Relaxed structures: In4Ga2P5As

One point defect at a time was put into In4Ga2P5As: P vacancy (site 5 of 5); Ga vacancy (next to 4 P); In vacancy (site 1 of 4). The perfect cell has 24 atoms. Its lattice was held, and the atoms relaxed.

A neutral P vacancy (site 5 of 5) in In4Ga2P5As (Pm), 24-atom cell, relaxed in r2SCAN:
23
Lattice="5.7948 4.081 -0.0027 -5.7948 4.081 0.0027 -0.0057 4.081 12.297" pbc="T T T"
In -0.535 4.081 0.409
In -2.647 5.977 1.916
In 3.148 6.266 1.913
P 4.446 4.081 2.056
P -4.154 6.057 4.121
P 1.641 6.186 4.119
In 0.018 8.162 4.192
In 0.245 4.081 4.268
P -1.57 4.081 6.076
Ga -2.903 6.13 6.164
Ga 2.891 6.113 6.161
P -1.583 8.162 6.212
P -4.273 6.1 8.144
P 1.522 6.143 8.141
In -0.007 4.081 8.167
In -0.067 8.162 8.309
Ga -2.973 6.089 10.158
Ga 2.822 6.154 10.155
P 4.181 8.162 10.161
P -1.699 8.162 10.33
In -0.001 4.081 12.19
As 1.403 6.269 12.206
As 1.403 10.055 12.206

A neutral P vacancy (site 5 of 5) in In4Ga2P5As (Pm), 24-atom cell, relaxed in PBEsol:
23
Lattice="5.7667 4.0667 -0.0029 -5.7667 4.0667 0.0029 -0.0062 4.0667 12.2522" pbc="T T T"
In -0.412 4.067 0.468
In -2.699 5.974 2.009
In 3.067 6.226 2.006
P 4.43 4.067 2.059
In 0.034 4.067 3.93
P -4.185 6.081 4.137
P 1.581 6.12 4.134
In 0.038 8.133 4.198
P -1.568 4.067 5.988
Ga -2.885 6.111 6.146
Ga 2.882 6.089 6.143
P -1.565 8.133 6.207
In -0.01 4.067 8.064
P -4.242 6.089 8.127
P 1.525 6.111 8.124
In -0.042 8.133 8.294
Ga -2.915 6.078 10.117
Ga 2.851 6.122 10.114
P 4.183 8.133 10.096
P -1.633 8.133 10.351
In -0.018 4.067 12.137
As 1.44 6.215 12.175
As 1.44 10.052 12.175

A neutral Ga vacancy (next to 4 P) in In4Ga2P5As (Pm), 24-atom cell, spin-polarized, relaxed in r2SCAN:
23
Lattice="5.7948 4.081 -0.0027 -5.7948 4.081 0.0027 -0.0057 4.081 12.297" pbc="T T T"
P -1.35 4.07 2.092
P 4.445 4.092 2.09
In 2.918 6.121 2.138
In -2.879 6.121 2.246
In 0.071 3.984 4.23
In 0.071 8.258 4.23
P 1.474 6.121 4.251
P -4.073 6.121 4.495
P -1.636 4.021 6.11
P -1.636 8.221 6.11
Ga 2.883 6.121 6.169
In -0.054 4.088 8.098
P 1.504 6.121 8.141
In -0.054 8.155 8.098
P -4.321 6.121 8.211
Ga -2.896 6.121 10.094
Ga 2.866 6.121 10.102
P -1.609 8.166 10.15
P 4.186 8.158 10.147
As 1.564 6.121 12.203
In -0.094 8.152 12.197
In 5.701 8.172 12.194
As 1.532 10.202 12.155

A neutral Ga vacancy (next to 4 P) in In4Ga2P5As (Pm), 24-atom cell, spin-polarized, relaxed in PBEsol (doubtful):
23
Lattice="5.7667 4.0667 -0.0029 -5.7667 4.0667 0.0029 -0.0062 4.0667 12.2522" pbc="T T T"
P -1.339 4.043 2.132
P 4.427 4.091 2.129
In 2.872 6.1 2.098
In -2.851 6.1 2.362
P 1.461 6.1 4.24
In 0.067 3.955 4.291
In 0.067 8.245 4.291
P -3.987 6.1 4.739
P -1.717 4.109 6.111
P -1.717 8.091 6.111
Ga 2.898 6.1 6.156
P -4.162 6.1 7.805
In -0.027 4.018 8.042
In -0.027 8.182 8.042
P 1.473 6.1 8.115
Ga -2.917 6.1 9.881
Ga 2.845 6.1 10.072
P -1.604 8.137 10.084
P 4.162 8.129 10.081
As 1.524 10.167 12.023
As 1.567 6.1 12.231
In -0.11 8.12 12.156
In 5.657 8.147 12.153

A neutral In vacancy (site 1 of 4) in In4Ga2P5As (Pm), 24-atom cell, spin-polarized, relaxed in r2SCAN:
23
Lattice="5.7948 4.081 -0.0027 -5.7948 4.081 0.0027 -0.0057 4.081 12.297" pbc="T T T"
P 4.545 4.081 1.749
In 2.957 6.081 2.033
In -2.837 6.162 2.036
P -1.36 4.081 2.113
In -0.052 8.162 4.015
In 0.05 4.081 4.233
P -4.238 6.101 4.236
P 1.557 6.141 4.233
P -1.569 8.162 6.129
P -1.571 4.081 6.244
Ga -2.901 6.121 6.206
Ga 2.894 6.122 6.203
P -4.231 6.118 8.212
P 1.564 6.125 8.209
In -0.007 8.162 8.173
In 0.008 4.081 8.294
Ga 2.855 6.075 10.242
Ga -2.94 6.168 10.244
P -1.574 8.162 10.213
P 4.116 8.162 10.257
As 1.367 5.86 12.211
As 1.367 10.464 12.211
In 0.003 8.162 12.253

A neutral In vacancy (site 1 of 4) in In4Ga2P5As (Pm), 24-atom cell, spin-polarized, relaxed in PBEsol:
23
Lattice="5.7667 4.0667 -0.0029 -5.7667 4.0667 0.0029 -0.0062 4.0667 12.2522" pbc="T T T"
P 4.527 4.067 1.618
In -2.839 6.142 1.981
In 2.928 6.058 1.978
P -1.356 4.067 2.09
In -0.052 8.133 3.944
In 0.029 4.067 4.23
P -4.222 6.084 4.19
P 1.545 6.117 4.187
P -1.562 8.133 6.069
Ga -2.896 6.099 6.184
Ga 2.871 6.101 6.181
P -1.563 4.067 6.259
In 0.003 8.133 8.127
P -4.215 6.109 8.197
P 1.552 6.091 8.195
In -0.05 4.067 8.378
Ga -2.884 6.098 10.22
Ga 2.883 6.102 10.217
P -1.569 8.133 10.161
P 4.226 8.133 10.509
As 1.308 5.748 12.132
As 1.308 10.519 12.132
In 0.024 8.133 12.188
